Relaxed structures: CoPd

In CoPd, every Co atom was replaced by Mn, Ni or Pt. Each began in the structure of CoPd, and the atoms and the lattice relaxed within its symmetry.

CoPd (Pm-3m), spin-polarized, unstable to distortion according to a learned potential, relaxed in LDA (VASP):
{"group": "Pm-3m", "cell": {"a": 2.921}, "sites": [["Co", "1a", 0, 0, 0], ["Pd", "1b", 0.5, 0.5, 0.5]]}

CoPd (Pm-3m), spin-polarized, unstable to distortion according to a learned potential, relaxed in r2SCAN (VASP):
{"group": "Pm-3m", "cell": {"a": 3.018}, "sites": [["Co", "1a", 0, 0, 0], ["Pd", "1b", 0.5, 0.5, 0.5]]}

CoPd (Pm-3m), spin-polarized, unstable to distortion according to a learned potential, relaxed in revPBE (SIESTA):
{"group": "Pm-3m", "cell": {"a": 3.021}, "sites": [["Co", "1a", 0, 0, 0], ["Pd", "1b", 0.5, 0.5, 0.5]]}

MnPd (Pm-3m), spin-polarized, not the ground state, relaxed in revPBE (SIESTA):
{"group": "Pm-3m", "cell": {"a": 3.146}, "sites": [["Mn", "1a", 0, 0, 0], ["Pd", "1b", 0.5, 0.5, 0.5]]}

NiPd (Pm-3m), spin-polarized, unstable to distortion according to a learned potential, relaxed in PBEsol (Quantum ESPRESSO):
{"group": "Pm-3m", "cell": {"a": 2.937}, "sites": [["Ni", "1a", 0, 0, 0], ["Pd", "1b", 0.5, 0.5, 0.5]]}

NiPd (Pm-3m), spin-polarized, unstable to distortion according to a learned potential, relaxed in LDA (VASP) (doubtful):
{"group": "Pm-3m", "cell": {"a": 2.899}, "sites": [["Ni", "1a", 0, 0, 0], ["Pd", "1b", 0.5, 0.5, 0.5]]}

NiPd (Pm-3m), spin-polarized, unstable to distortion according to a learned potential, relaxed in revPBE (SIESTA):
{"group": "Pm-3m", "cell": {"a": 3.005}, "sites": [["Ni", "1a", 0, 0, 0], ["Pd", "1b", 0.5, 0.5, 0.5]]}

PtPd (Pm-3m), unstable to distortion according to a learned potential, relaxed in PBEsol (Quantum ESPRESSO):
{"group": "Pm-3m", "cell": {"a": 3.099}, "sites": [["Pd", "1b", 0.5, 0.5, 0.5], ["Pt", "1a", 0, 0, 0]]}

PtPd (Pm-3m), unstable to distortion according to a learned potential, relaxed in LDA (VASP):
{"group": "Pm-3m", "cell": {"a": 3.08}, "sites": [["Pd", "1b", 0.5, 0.5, 0.5], ["Pt", "1a", 0, 0, 0]]}

PtPd (Pm-3m), unstable to distortion according to a learned potential, relaxed in r2SCAN (VASP):
{"group": "Pm-3m", "cell": {"a": 3.124}, "sites": [["Pd", "1b", 0.5, 0.5, 0.5], ["Pt", "1a", 0, 0, 0]]}

PtPd (Pm-3m), unstable to distortion according to a learned potential, relaxed in revPBE (SIESTA):
{"group": "Pm-3m", "cell": {"a": 3.161}, "sites": [["Pd", "1b", 0.5, 0.5, 0.5], ["Pt", "1a", 0, 0, 0]]}

PtPd (Pm-3m), held on the lattice of CoPd, relaxed in PBEsol (Quantum ESPRESSO):
{"group": "Pm-3m", "cell": {"a": 2.954}, "sites": [["Pd", "1b", 0.5, 0.5, 0.5], ["Pt", "1a", 0, 0, 0]]}

PtPd (Pm-3m), held on the lattice of CoPd, relaxed in LDA (VASP):
{"group": "Pm-3m", "cell": {"a": 2.921}, "sites": [["Pd", "1b", 0.5, 0.5, 0.5], ["Pt", "1a", 0, 0, 0]]}

PtPd (Pm-3m), held on the lattice of CoPd, relaxed in r2SCAN (VASP):
{"group": "Pm-3m", "cell": {"a": 3.018}, "sites": [["Pd", "1b", 0.5, 0.5, 0.5], ["Pt", "1a", 0, 0, 0]]}

PtPd (Pm-3m), held on the lattice of CoPd, relaxed in revPBE (SIESTA):
{"group": "Pm-3m", "cell": {"a": 3.021}, "sites": [["Pd", "1b", 0.5, 0.5, 0.5], ["Pt", "1a", 0, 0, 0]]}
